Relaxed structures: Mg2Cd2SeS3

In Mg2Cd2SeS3, every Mg atom was replaced by Be or Zn. Each began in the structure of Mg2Cd2SeS3, and the atoms and the lattice relaxed within its symmetry.

Mg2Cd2SeS3 (P1), relaxed in WC (GPAW):
8
Lattice="3.897 -0.0368 0.001 -0.0691 7.3768 -0.0125 -3.0076 0.0175 6.5128" pbc="T T T"
Cd 0.899 4.312 0.544
S 2.842 2.816 1.292
Se 0.411 6.588 1.716
Mg -1.554 6.428 3.373
Cd -0.645 3.011 3.771
S 1.338 4.454 4.568
S -1.092 0.846 4.984
Mg 0.838 0.975 6.488

Mg2Cd2SeS3 (P1), relaxed in OFR2 (VASP):
8
Lattice="3.9012 -0.038 0.0166 -0.0715 7.3795 -0.0156 -2.985 0.016 6.485" pbc="T T T"
Cd 0.956 4.312 0.55
S 2.896 2.801 1.294
Se 0.367 6.589 1.717
Mg -1.608 6.468 3.343
Cd -0.58 3.015 3.766
S 1.401 4.472 4.555
S -1.111 0.839 4.977
Mg 0.816 0.936 6.471

Mg2Cd2SeS3 (P1), relaxed in BLYP (SIESTA):
8
Lattice="4.0573 -0.0347 -0.0047 -0.0649 7.7059 -0.0163 -3.1407 0.0123 6.6942" pbc="T T T"
Cd 0.974 4.509 0.558
S 3.057 2.947 1.294
Se 0.357 6.877 1.781
Mg 2.37 6.727 3.45
Cd -0.638 3.138 3.885
S 1.487 4.659 4.657
S -1.201 0.874 5.145
Mg 0.804 0.969 6.668

Be2Cd2SeS3 (Pm), relaxed in PBEsol (our DFT code):
{"group": "Pm", "cell": {"a": 5.399, "b": 3.753, "c": 7.693, "beta": 90.45}, "sites": [["Be", "1a", 0.461, 0, 0.1099], ["Be", "1b", 0.9857, 0.5, 0.8839], ["Cd", "1a", 0.4848, 0, 0.6497], ["Cd", "1b", 0.9856, 0.5, 0.3584], ["S", "1a", 0.1956, 0, 0.9051], ["S", "1a", 0.2898, 0, 0.3509], ["S", "1b", 0.7906, 0.5, 0.6517], ["Se", "1b", 0.6947, 0.5, 0.0903]]}

Be2Cd2SeS3 (Pm), relaxed in WC (GPAW):
{"group": "Pm", "cell": {"a": 5.406, "b": 3.759, "c": 7.7, "beta": 90.45}, "sites": [["Be", "1a", 0.4612, 0, 0.1101], ["Be", "1b", 0.9861, 0.5, 0.8836], ["Cd", "1a", 0.4848, 0, 0.6494], ["Cd", "1b", 0.9856, 0.5, 0.3587], ["S", "1a", 0.1962, 0, 0.9046], ["S", "1a", 0.289, 0, 0.3514], ["S", "1b", 0.7898, 0.5, 0.6513], ["Se", "1b", 0.6952, 0.5, 0.0908]]}

Be2Cd2SeS3 (Pm), relaxed in OFR2 (VASP):
{"group": "Pm", "cell": {"a": 5.417, "b": 3.765, "c": 7.736, "beta": 90.48}, "sites": [["Be", "1a", 0.4608, 0, 0.1101], ["Be", "1b", 0.9847, 0.5, 0.8837], ["Cd", "1a", 0.4842, 0, 0.6504], ["Cd", "1b", 0.9852, 0.5, 0.3577], ["S", "1a", 0.1957, 0, 0.9056], ["S", "1a", 0.2908, 0, 0.351], ["S", "1b", 0.7916, 0.5, 0.6514], ["Se", "1b", 0.6948, 0.5, 0.0901]]}

Zn2Cd2SeS3 (P1), relaxed in PBEsol (our DFT code):
8
Lattice="3.8341 -0.0362 0.0069 -0.0679 7.267 -0.0196 -2.9496 0.0108 6.2561" pbc="T T T"
Cd 1.022 4.262 0.533
S 2.94 2.717 1.182
Se 0.251 6.508 1.693
Zn 2.169 6.394 3.229
Cd -0.505 2.948 3.646
S 1.458 4.452 4.326
S -1.193 0.793 4.844
Zn 0.72 0.857 6.229

Zn2Cd2SeS3 (P1), relaxed in WC (GPAW):
8
Lattice="3.8325 -0.0361 0.0102 -0.0679 7.2602 -0.0193 -2.9431 0.011 6.2569" pbc="T T T"
Cd 1.021 4.257 0.534
S 2.935 2.713 1.188
Se 0.256 6.503 1.694
Zn 2.173 6.388 3.232
Cd -0.502 2.946 3.647
S 1.457 4.448 4.332
S -1.185 0.792 4.845
Zn 0.726 0.857 6.232

Zn2Cd2SeS3 (P1), relaxed in OFR2 (VASP):
8
Lattice="3.8355 -0.0364 0.0103 -0.0683 7.2779 -0.0229 -2.9453 0.0082 6.2725" pbc="T T T"
Cd 1.033 4.278 0.536
S 2.945 2.715 1.186
Se 0.244 6.525 1.697
Zn 2.163 6.404 3.233
Cd -0.493 2.943 3.656
S 1.464 4.464 4.339
S -1.194 0.784 4.859
Zn 0.722 0.85 6.248

Zn2Cd2SeS3 (P1), relaxed in BLYP (SIESTA):
8
Lattice="4.0131 -0.035 -0.0132 -0.0652 7.643 -0.0215 -3.1208 0.0077 6.5367" pbc="T T T"
Cd 1.037 4.483 0.529
S 3.106 2.895 1.204
Se 0.258 6.828 1.77
Zn 2.273 6.726 3.375
Cd -0.567 3.094 3.79
S 1.546 4.653 4.483
S -1.289 0.847 5.061
Zn 0.704 0.901 6.516
